Relaxed structures: SnSi7

A uniaxial stress strained SnSi7 along [001]. Positive strain is tensile. The atoms and the rest of the lattice relaxed, so that the only stress is the imposed one.

SnSi7 (Amm2), relaxed in r2SCAN (VASP):
{"group": "Amm2", "cell": {"a": 3.943, "b": 7.896, "c": 11.17}, "sites": [["Si", "2a", 0, 0, 0.2366], ["Si", "2a", 0, 0, 0.7508], ["Si", "2b", 0.5, 0, 0.8759], ["Si", "4d", 0, 0.2497, 0.1248], ["Si", "4e", 0.5, 0.2377, 0.006], ["Sn", "2b", 0.5, 0, 0.3752]]}

SnSi7 (Amm2), +0.75% uniaxial strain along [001], relaxed in r2SCAN (VASP):
{"group": "Amm2", "cell": {"a": 3.935, "b": 7.88, "c": 11.254}, "sites": [["Si", "2a", 0, 0, 0.2365], ["Si", "2a", 0, 0, 0.751], ["Si", "2b", 0.5, 0, 0.876], ["Si", "4d", 0, 0.2498, 0.1248], ["Si", "4e", 0.5, 0.2379, 0.0059], ["Sn", "2b", 0.5, 0, 0.3751]]}

SnSi7 (Amm2), +0.75% uniaxial strain along [001], relaxed in PBEsol (VASP):
{"group": "Amm2", "cell": {"a": 3.93, "b": 7.868, "c": 11.227}, "sites": [["Si", "2a", 0, 0, 0.2363], ["Si", "2a", 0, 0, 0.7511], ["Si", "2b", 0.5, 0, 0.876], ["Si", "4d", 0, 0.2496, 0.6248], ["Si", "4e", 0.5, 0.2378, 0.006], ["Sn", "2b", 0.5, 0, 0.375]]}

SnSi7 (Amm2), +1.5% uniaxial strain along [001], relaxed in r2SCAN (VASP):
{"group": "Amm2", "cell": {"a": 3.927, "b": 7.864, "c": 11.338}, "sites": [["Si", "2a", 0, 0, 0.2365], ["Si", "2a", 0, 0, 0.7511], ["Si", "2b", 0.5, 0, 0.8762], ["Si", "4d", 0, 0.2499, 0.1248], ["Si", "4e", 0.5, 0.238, 0.0059], ["Sn", "2b", 0.5, 0, 0.3749]]}

SnSi7 (Amm2), +1.5% uniaxial strain along [001], relaxed in PBEsol (VASP):
{"group": "Amm2", "cell": {"a": 3.919, "b": 7.852, "c": 11.311}, "sites": [["Si", "2a", 0, 0, 0.236], ["Si", "2a", 0, 0, 0.7512], ["Si", "2b", 0.5, 0, 0.8761], ["Si", "4d", 0, 0.2494, 0.6248], ["Si", "4e", 0.5, 0.238, 0.006], ["Sn", "2b", 0.5, 0, 0.375]]}

SnSi7 (Amm2), +2.25% uniaxial strain along [001], relaxed in r2SCAN (VASP):
{"group": "Amm2", "cell": {"a": 3.92, "b": 7.849, "c": 11.422}, "sites": [["Si", "2a", 0, 0, 0.2364], ["Si", "2a", 0, 0, 0.7512], ["Si", "2b", 0.5, 0, 0.8764], ["Si", "4d", 0, 0.2499, 0.1248], ["Si", "4e", 0.5, 0.2382, 0.0059], ["Sn", "2b", 0.5, 0, 0.3747]]}

SnSi7 (Amm2), +2.25% uniaxial strain along [001], relaxed in PBEsol (VASP):
{"group": "Amm2", "cell": {"a": 3.909, "b": 7.836, "c": 11.395}, "sites": [["Si", "2a", 0, 0, 0.2357], ["Si", "2a", 0, 0, 0.7512], ["Si", "2b", 0.5, 0, 0.8763], ["Si", "4d", 0, 0.2492, 0.6249], ["Si", "4e", 0.5, 0.238, 0.006], ["Sn", "2b", 0.5, 0, 0.375]]}

SnSi7 (Amm2), +2.25% uniaxial strain along [001], other dimensions held, relaxed in r2SCAN (VASP):
{"group": "Amm2", "cell": {"a": 3.943, "b": 7.896, "c": 11.422}, "sites": [["Si", "2a", 0, 0, 0.2366], ["Si", "2a", 0, 0, 0.7511], ["Si", "2b", 0.5, 0, 0.8763], ["Si", "4d", 0, 0.2496, 0.1248], ["Si", "4e", 0.5, 0.2381, 0.0059], ["Sn", "2b", 0.5, 0, 0.3748]]}

SnSi7 (Amm2), +2.25% uniaxial strain along [001], other dimensions held, relaxed in PBEsol (VASP):
{"group": "Amm2", "cell": {"a": 3.939, "b": 7.885, "c": 11.395}, "sites": [["Si", "2a", 0, 0, 0.2363], ["Si", "2a", 0, 0, 0.7512], ["Si", "2b", 0.5, 0, 0.8762], ["Si", "4d", 0, 0.2498, 0.6248], ["Si", "4e", 0.5, 0.2381, 0.0059], ["Sn", "2b", 0.5, 0, 0.3748]]}
